Relaxed structures: ScPdAgZn

In ScPdAgZn, a fraction x of the Pd atoms was replaced by Co. Every composition used one cell of 12 atoms with 3 of these sites, and the atoms and the lattice relaxed.

ScPdAgZn (Imm2), relaxed in r2SCAN:
{"group": "Imm2", "cell": {"a": 4.533, "b": 4.541, "c": 6.435}, "sites": [["Ag", "2b", 0, 0.5, 0.7504], ["Pd", "2b", 0, 0.5, 0.2496], ["Sc", "2a", 0, 0, 0.9999], ["Zn", "2a", 0, 0, 0.5001]]}

ScPdAgZn (Imm2), relaxed in PBEsol:
{"group": "Imm2", "cell": {"a": 4.499, "b": 4.504, "c": 6.385}, "sites": [["Ag", "2b", 0, 0.5, 0.7502], ["Pd", "2b", 0, 0.5, 0.2498], ["Sc", "2a", 0, 0, 0], ["Zn", "2a", 0, 0, 0.5001]]}

Sc3CoPd2Ag3Zn3 (Imm2), spin-polarized, relaxed in PBEsol:
{"group": "Imm2", "cell": {"a": 4.473, "b": 13.4, "c": 6.303}, "sites": [["Ag", "2b", 0, 0.5, 0.2583], ["Ag", "4d", 0, 0.1725, 0.2466], ["Co", "2b", 0, 0.5, 0.7446], ["Pd", "4d", 0, 0.1679, 0.7514], ["Sc", "2a", 0, 0, 0.0162], ["Sc", "4d", 0, 0.3415, 0.9914], ["Zn", "2a", 0, 0, 0.4889], ["Zn", "4d", 0, 0.3374, 0.5065]]}

Sc3CoPd2Ag3Zn3 (Imm2), spin-polarized, relaxed in HSE06:
{"group": "Imm2", "cell": {"a": 4.539, "b": 13.65, "c": 6.481}, "sites": [["Ag", "2b", 0, 0.5, 0.2436], ["Ag", "4d", 0, 0.1655, 0.2514], ["Co", "2b", 0, 0.5, 0.7517], ["Pd", "4d", 0, 0.1694, 0.7507], ["Sc", "2a", 0, 0, 0.9954], ["Sc", "4d", 0, 0.3319, 0.0024], ["Zn", "2a", 0, 0, 0.4908], ["Zn", "4d", 0, 0.3378, 0.5047]]}

Sc3CoPd2Ag3Zn3 (Imm2), spin-polarized, relaxed in HSE12s:
{"group": "Imm2", "cell": {"a": 4.547, "b": 13.679, "c": 6.519}, "sites": [["Ag", "2b", 0, 0.5, 0.7575], ["Ag", "4d", 0, 0.1648, 0.7478], ["Co", "2b", 0, 0.5, 0.2475], ["Pd", "4d", 0, 0.1694, 0.2498], ["Sc", "2a", 0, 0, 0.0077], ["Sc", "4d", 0, 0.3307, 0.996], ["Zn", "2a", 0, 0, 0.5075], ["Zn", "4d", 0, 0.3373, 0.4963]]}

Sc3Co2PdAg3Zn3 (Imm2), spin-polarized, relaxed in PBEsol:
{"group": "Imm2", "cell": {"a": 4.453, "b": 13.352, "c": 6.179}, "sites": [["Ag", "2b", 0, 0.5, 0.755], ["Ag", "4d", 0, 0.1623, 0.7467], ["Co", "4d", 0, 0.1634, 0.2519], ["Pd", "2b", 0, 0.5, 0.2485], ["Sc", "2a", 0, 0, 0.0133], ["Sc", "4d", 0, 0.3268, 0.9935], ["Zn", "2a", 0, 0, 0.4894], ["Zn", "4d", 0, 0.3295, 0.5048]]}

Sc3Co2PdAg3Zn3 (Imm2), spin-polarized, relaxed in HSE06 (doubtful):
{"group": "Imm2", "cell": {"a": 4.528, "b": 13.487, "c": 6.516}, "sites": [["Ag", "2b", 0, 0.5, 0.2567], ["Ag", "4d", 0, 0.1665, 0.2481], ["Co", "4d", 0, 0.1666, 0.7495], ["Pd", "2b", 0, 0.5, 0.7462], ["Sc", "2a", 0, 0, 0.0011], ["Sc", "4d", 0, 0.3362, 0.9986], ["Zn", "2a", 0, 0, 0.5124], ["Zn", "4d", 0, 0.3294, 0.4956]]}

ScCoAgZn (Imm2), spin-polarized, relaxed in r2SCAN:
{"group": "Imm2", "cell": {"a": 4.459, "b": 4.462, "c": 6.318}, "sites": [["Ag", "2b", 0, 0.5, 0.7501], ["Co", "2b", 0, 0.5, 0.2498], ["Sc", "2a", 0, 0, 0], ["Zn", "2a", 0, 0, 0.5]]}

ScCoAgZn (Imm2), spin-polarized, relaxed in PBEsol:
{"group": "Imm2", "cell": {"a": 4.377, "b": 4.382, "c": 6.212}, "sites": [["Ag", "2b", 0, 0.5, 0.7502], ["Co", "2b", 0, 0.5, 0.2498], ["Sc", "2a", 0, 0, 0.9999], ["Zn", "2a", 0, 0, 0.5]]}

ScCoAgZn (Imm2), spin-polarized, relaxed in HSE06:
{"group": "Imm2", "cell": {"a": 4.528, "b": 4.528, "c": 6.398}, "sites": [["Ag", "2b", 0, 0.5, 0.25], ["Co", "2b", 0, 0.5, 0.7498], ["Sc", "2a", 0, 0, 0.0001], ["Zn", "2a", 0, 0, 0.5001]]}

ScCoAgZn (Imm2), spin-polarized, relaxed in HSE12s:
{"group": "Imm2", "cell": {"a": 4.557, "b": 4.559, "c": 6.439}, "sites": [["Ag", "2b", 0, 0.5, 0.2497], ["Co", "2b", 0, 0.5, 0.7504], ["Sc", "2a", 0, 0, 0.9999], ["Zn", "2a", 0, 0, 0.5]]}
